Relaxed structures: PtCu2Al3

In PtCu2Al3, every Pt atom was replaced by Co, Ni or Ag. Each began in the structure of PtCu2Al3, and the atoms and the lattice relaxed within its symmetry.

CoCu2Al3 (P4/mmm), spin-polarized, relaxed in PBEsol (VASP):
{"group": "P4/mmm", "cell": {"a": 2.886, "c": 8.89}, "sites": [["Al", "1b", 0, 0, 0.5], ["Al", "2g", 0, 0, 0.1525], ["Co", "1c", 0.5, 0.5, 0], ["Cu", "2h", 0.5, 0.5, 0.327]]}

NiCu2Al3 (P4/mmm), relaxed in PBEsol (VASP):
{"group": "P4/mmm", "cell": {"a": 2.905, "c": 8.866}, "sites": [["Al", "1b", 0, 0, 0.5], ["Al", "2g", 0, 0, 0.1563], ["Cu", "2h", 0.5, 0.5, 0.3299], ["Ni", "1c", 0.5, 0.5, 0]]}

NiCu2Al3 (P4/mmm), held on the lattice of PtCu2Al3, relaxed in PBEsol (VASP):
{"group": "P4/mmm", "cell": {"a": 3.114, "c": 8.355}, "sites": [["Al", "1b", 0, 0, 0.5], ["Al", "2g", 0, 0, 0.1597], ["Cu", "2h", 0.5, 0.5, 0.3313], ["Ni", "1c", 0.5, 0.5, 0]]}
